Relaxed structures: Ta2O5

In Ta2O5 at 5 GPa, every Ta atom was replaced by V or Nb. Each began in the structure of Ta2O5, and the atoms and the lattice relaxed at 5 GPa within its symmetry.

Ta2O5 (I4/mmm), at 5 GPa, relaxed in PBE (VASP):
{"group": "I4/mmm", "cell": {"a": 5.267, "c": 9.393}, "sites": [["O", "2a", 0, 0, 0], ["O", "8f", 0.25, 0.25, 0.25], ["Ta", "4e", 0, 0, 0.1994]]}

V2O5 (I4/mmm), at 5 GPa, relaxed in PBE (VASP):
{"group": "I4/mmm", "cell": {"a": 4.954, "c": 8.584}, "sites": [["O", "2a", 0, 0, 0], ["O", "8f", 0.25, 0.25, 0.25], ["V", "4e", 0, 0, 0.2022]]}

Nb2O5 (I4/mmm), at 5 GPa, relaxed in PBE (VASP):
{"group": "I4/mmm", "cell": {"a": 5.238, "c": 9.412}, "sites": [["Nb", "4e", 0, 0, 0.1985], ["O", "2a", 0, 0, 0], ["O", "8f", 0.25, 0.25, 0.25]]}
